Relaxed structures: BaPtAl2

Films of BaPtAl2 with (001) faces were cut to different thicknesses. Each has the bulk's composition, and bare surfaces. Indices refer to the conventional cell of the ordered crystal (Cmcm). The in-plane lattice was held at the bulk's, and all atoms relaxed.

The (001) surface of BaPtAl2 (Cmcm), 3.7 Å film, relaxed in r2SCAN:
4
Lattice="6.5765 0.0317 0 -1.4128 4.0411 0 0 0 15.76" pbc="T T F"
Al 1.45 2.774 6.64
Pt 2.669 0.933 7.88
Ba 4.64 3.89 7.88
Al 1.45 2.774 9.12

The (001) surface of BaPtAl2 (Cmcm), 3.7 Å film, relaxed in PBEsol:
4
Lattice="6.4421 -0.0007 0 -1.4038 4.0151 0 0 0 15.76" pbc="T T F"
Al 1.399 2.742 6.63
Pt 2.618 0.915 7.88
Ba 4.532 3.837 7.88
Al 1.399 2.742 9.13

The (001) surface of BaPtAl2 (Cmcm), 3.7 Å film, relaxed in r2SCAN+SOC:
4
Lattice="6.5805 0.0382 0 -1.4096 4.032 0 0 0 15.76" pbc="T T F"
Al 1.458 2.772 6.638
Pt 2.667 0.932 7.88
Ba 4.642 3.885 7.88
Al 1.458 2.772 9.122

The (001) surface of BaPtAl2 (Cmcm), 7.3 Å film, relaxed in r2SCAN:
8
Lattice="6.5765 0.0317 0 -1.4128 4.0411 0 0 0 19.4185" pbc="T T F"
Al 1.395 2.755 6.743
Ba 4.58 3.869 7.616
Pt 2.548 0.891 7.888
Al 1.493 2.789 9.363
Al 3.671 1.283 10.056
Pt 2.616 3.182 11.531
Ba 0.583 0.204 11.803
Al 3.769 1.318 12.675

The (001) surface of BaPtAl2 (Cmcm), 7.3 Å film, relaxed in PBEsol:
8
Lattice="6.4421 -0.0007 0 -1.4038 4.0151 0 0 0 19.4185" pbc="T T F"
Al 1.383 2.736 6.714
Ba 4.493 3.824 7.683
Pt 2.53 0.885 7.875
Al 1.395 2.741 9.368
Al 3.643 1.274 10.051
Pt 2.508 3.13 11.543
Ba 0.546 0.191 11.736
Al 3.656 1.278 12.705

The (001) surface of BaPtAl2 (Cmcm), 7.3 Å film, relaxed in r2SCAN+SOC:
8
Lattice="6.5805 0.0382 0 -1.4096 4.032 0 0 0 19.4185" pbc="T T F"
Al 1.396 2.75 6.747
Ba 4.579 3.863 7.614
Pt 2.542 0.889 7.898
Al 1.49 2.783 9.364
Al 3.68 1.287 10.054
Pt 2.629 3.182 11.52
Ba 0.592 0.207 11.804
Al 3.775 1.32 12.672

The (001) surface of BaPtAl2 (Cmcm), 11.0 Å film, relaxed in r2SCAN:
12
Lattice="6.5765 0.0317 0 -1.4128 4.0411 0 0 0 23.0771" pbc="T T F"
Al 1.269 2.711 6.775
Ba 4.528 3.85 7.456
Pt 2.574 0.9 7.949
Al 1.643 2.842 9.328
Al 3.782 1.322 10.146
Ba 0.595 0.208 11.539
Pt 2.677 3.204 11.539
Al 3.782 1.322 12.931
Al 1.643 2.842 13.749
Pt 2.574 0.9 15.128
Ba 4.528 3.85 15.621
Al 1.269 2.711 16.303

The (001) surface of BaPtAl2 (Cmcm), 11.0 Å film, relaxed in PBEsol:
12
Lattice="6.4421 -0.0007 0 -1.4038 4.0151 0 0 0 23.0771" pbc="T T F"
Al 1.336 2.72 6.716
Ba 4.478 3.819 7.65
Pt 2.518 0.88 7.91
Al 1.476 2.769 9.338
Al 3.691 1.291 10.135
Ba 0.55 0.192 11.539
Pt 2.551 3.145 11.539
Al 3.691 1.291 12.942
Al 1.476 2.769 13.739
Pt 2.518 0.88 15.167
Ba 4.478 3.819 15.427
Al 1.336 2.72 16.361

The (001) surface of BaPtAl2 (Cmcm), 11.0 Å film, relaxed in r2SCAN+SOC:
12
Lattice="6.5805 0.0382 0 -1.4096 4.032 0 0 0 23.0771" pbc="T T F"
Al 1.301 2.717 6.768
Ba 4.547 3.852 7.488
Pt 2.571 0.899 7.949
Al 1.629 2.832 9.333
Al 3.774 1.319 10.145
Ba 0.588 0.206 11.539
Pt 2.674 3.197 11.539
Al 3.774 1.319 12.932
Al 1.629 2.832 13.744
Pt 2.571 0.899 15.128
Ba 4.547 3.852 15.589
Al 1.301 2.717 16.309

The (001) surface of BaPtAl2 (Cmcm), 14.6 Å film, relaxed in r2SCAN:
16
Lattice="6.5765 0.0317 0 -1.4128 4.0411 0 0 0 26.7357" pbc="T T F"
Al 1.199 2.687 6.774
Ba 4.454 3.825 7.4
Pt 2.514 0.879 7.933
Al 1.608 2.83 9.322
Al 3.69 1.29 10.146
Ba 0.516 0.18 11.472
Pt 2.607 3.179 11.565
Al 3.64 1.273 12.909
Al 1.523 2.8 13.827
Pt 2.557 0.894 15.171
Ba 4.648 3.892 15.264
Al 1.473 2.783 16.59
Al 3.556 1.243 17.414
Pt 2.65 3.194 18.803
Ba 0.71 0.248 19.336
Al 3.965 1.386 19.961

The (001) surface of BaPtAl2 (Cmcm), 14.6 Å film, relaxed in PBEsol:
16
Lattice="6.4421 -0.0007 0 -1.4038 4.0151 0 0 0 26.7357" pbc="T T F"
Al 1.315 2.713 6.715
Ba 4.457 3.811 7.622
Pt 2.483 0.868 7.902
Al 1.464 2.765 9.335
Al 3.641 1.273 10.133
Ba 0.516 0.181 11.526
Pt 2.518 3.133 11.556
Al 3.606 1.261 12.918
Al 1.432 2.754 13.818
Pt 2.52 0.881 15.18
Ba 4.522 3.834 15.21
Al 1.397 2.742 16.602
Al 3.575 1.25 17.4
Pt 2.555 3.146 18.834
Ba 0.581 0.203 19.113
Al 3.724 1.302 20.021

The (001) surface of BaPtAl2 (Cmcm), 14.6 Å film, relaxed in r2SCAN+SOC:
16
Lattice="6.5805 0.0382 0 -1.4096 4.032 0 0 0 26.7357" pbc="T T F"
Al 1.237 2.695 6.775
Ba 4.482 3.829 7.448
Pt 2.509 0.877 7.943
Al 1.597 2.821 9.333
Al 3.694 1.292 10.149
Ba 0.521 0.182 11.485
Pt 2.61 3.175 11.566
Al 3.647 1.275 12.911
Al 1.523 2.795 13.824
Pt 2.561 0.895 15.17
Ba 4.65 3.888 15.251
Al 1.476 2.779 16.587
Al 3.574 1.249 17.403
Pt 2.662 3.193 18.793
Ba 0.689 0.241 19.287
Al 3.933 1.375 19.961
